Orthorhombic Ba2GaSi5In2 from first principles

This crystal was modelled from BaGa3Al (I4mm) by replacing Al by In, then replacing 83.3% of the Ga by Si in an ordered pattern.

PBEsol: plane-wave DFT (our DFT code), gave the structure
HSE06: hybrid DFT (our DFT code), at the PBEsol geometry
PET-OMat-S: machine-learned potential, relaxed for itself

Computing times, on virtual CPUs of a shared Intel Xeon server
Method | k-points | One run
PBEsol (our DFT code) | 8×8×7 | 2.4 min on 2 CPUs
r2SCAN (GPAW) | 8×8×7 | not given
HSE06 (our DFT code) | 8×8×7 | 5.5 min on 12 CPUs
PET-OMat-S | n/a | under 1 s on 1 CPU
One run is the wall time to compute the 10-atom cell from scratch, at fixed geometry with those k-points, plus any analysis of its bands, orbitals and charges, which differs between methods.

HSE06 tends to make a metal's bands too wide and its moments too large, so a GGA is often nearer to measurement. The density of states is a broadened average over interpolated bands, and can be 20% or more from the value at the Fermi level itself. The k-mesh alone changes the proportions of a cell here by 1.2%, so axial ratios and single lattice constants are uncertain by about that much.

The crystal is orthorhombic (Amm2). Its primitive cell in JSON:
{"lattice_angstrom": [[-2.391, -2.391, -4.9819], [2.391, 2.391, -4.9819], [4.7679, -4.7679, 0.0]], "species": ["In", "In", "Si", "Si", "Si", "Si", "Si", "Ga", "Ba", "Ba"], "fractional": [[0.3696, 0.3696, 0.0], [0.8737, 0.8737, 0.5], [0.1483, 0.1483, 0.5], [0.4862, 0.9915, 0.7457], [0.9915, 0.4862, 0.2543], [0.9915, 0.4862, 0.7457], [0.4862, 0.9915, 0.2543], [0.6397, 0.6397, 0.0], [0.9957, 0.9957, 0.0], [0.4964, 0.4964, 0.5]]}

Property | PBEsol | HSE06 | PET-OMat-S
Formation energy (eV/atom) | −0.217 | n/a | −0.133
Volume per atom (Å³) | 22.72 | n/a | 24.04
Bulk modulus (GPa) | n/a | n/a | 52
Density of states within 0.4 eV of E_F (states/eV per atom) | 0.33 | 0.27 | n/a

It has no band gap in PBEsol. It has none in HSE06 either.

At 0 K, PET-OMat-S finds no imaginary vibration in a supercell of 80 atoms. Its PBEsol energy of mixing from BaGa3In and BaSi3In in the I4mm structure is +9 meV/atom.